Computed properties of Na2Tl2Se5S (Cm)

Na2Tl2Se5S was derived from NaTlS3 (Cm) by replacing 83.3% of the S by Se in an ordered pattern.

How was it computed?
We optimised the atoms and lattice with plane-wave PBEsol in our DFT code, keeping the symmetry. We then ran the hybrid HSE06 (VASP) on the result. For comparison we relaxed it with the machine-learned potential PET-MAD-S 1.6.

Computing times, on virtual CPUs of a shared AMD EPYC server
Method | k-points | One run
PBEsol (our DFT code) | 5×5×5 | 77 s on 1 CPU
r2SCAN (our DFT code) | 5×5×5 | 69 s on 1 CPU
TASK (GPAW) | 5×5×5 | not given
HSE06 (VASP) | 3×3×3 | not given
PET-MAD-S 1.6 | n/a | under 1 s on 1 CPU
One run is the wall time to compute the 10-atom cell from scratch, at fixed geometry with those k-points, plus any analysis of its bands, orbitals and charges, which differs between methods.

Spin-orbit coupling is left out of the properties listed below, though the crystal holds Tl. The formation energy's elemental references include the S8 molecule.

Where are the atoms?
The crystal is monoclinic (Cm). Its primitive cell in POSCAR format:
Na2Tl2Se5S
1.0
-3.0934 -3.7197 -4.012
-3.0934 3.7197 -4.012
6.0096 3.7197 -3.6852
Na S Se Tl
2 1 5 2
Direct
0.0188 0.0012 0.0176
0.545 0.0178 0.5272
0.6856 0.7399 0.9457
0.2113 0.7456 0.4657
0.7706 0.5086 0.7689
0.2821 0.5049 0.2706
0.2775 0.0016 0.7689
0.7756 0.0115 0.2706
0.8289 0.4536 0.3753
0.3273 0.4384 0.889

What is known of its stability?
At 0 K, PBEsol finds no imaginary vibration at the zone centre. Its PBEsol energy of mixing from NaTlS3 and NaTlSe3 in the Cm structure is +20 meV/atom.

What does the calculation predict?
Property | PBEsol | HSE06 | PET-MAD-S 1.6
Band gap (eV) | 0.58 | 1.23 | n/a
Formation energy (eV/atom) | −0.401 | n/a | −0.538
Volume per atom (Å³) | 26.42 | n/a | 28.97
Bulk modulus (GPa) | 18 | n/a | 18

In PBEsol the gap is indirect; the valence edge is mainly Se p; the conduction edge is mainly Se p and Tl p.